Relaxed structures: Hf4ZrCN4

In Hf4ZrCN4, every Zr atom was replaced by Ti or V. Each began in the structure of Hf4ZrCN4, and the atoms and the lattice relaxed within its symmetry.

Hf4TiCN4 (R3m), relaxed in PBE (VASP):
{"group": "R3m", "cell": {"a": 3.198, "c": 38.818}, "sites": [["C", "3a", 0, 0, 0.7014], ["Hf", "3a", 0, 0, 0.001], ["Hf", "3a", 0, 0, 0.1972], ["Hf", "3a", 0, 0, 0.4024], ["Hf", "3a", 0, 0, 0.5988], ["N", "3a", 0, 0, 0.1032], ["N", "3a", 0, 0, 0.2987], ["N", "3a", 0, 0, 0.4982], ["N", "3a", 0, 0, 0.8984], ["Ti", "3a", 0, 0, 0.8007]]}

Hf4VCN4 (R3m), held on the lattice of Hf4ZrCN4, spin-polarized, relaxed in PBE (VASP):
{"group": "R3m", "cell": {"a": 3.234, "c": 39.561}, "sites": [["C", "3a", 0, 0, 0.2979], ["Hf", "3a", 0, 0, 0.4013], ["Hf", "3a", 0, 0, 0.5965], ["Hf", "3a", 0, 0, 0.8044], ["Hf", "3a", 0, 0, 0.9986], ["N", "3a", 0, 0, 0.1026], ["N", "3a", 0, 0, 0.502], ["N", "3a", 0, 0, 0.7013], ["N", "3a", 0, 0, 0.8963], ["V", "3a", 0, 0, 0.1992]]}
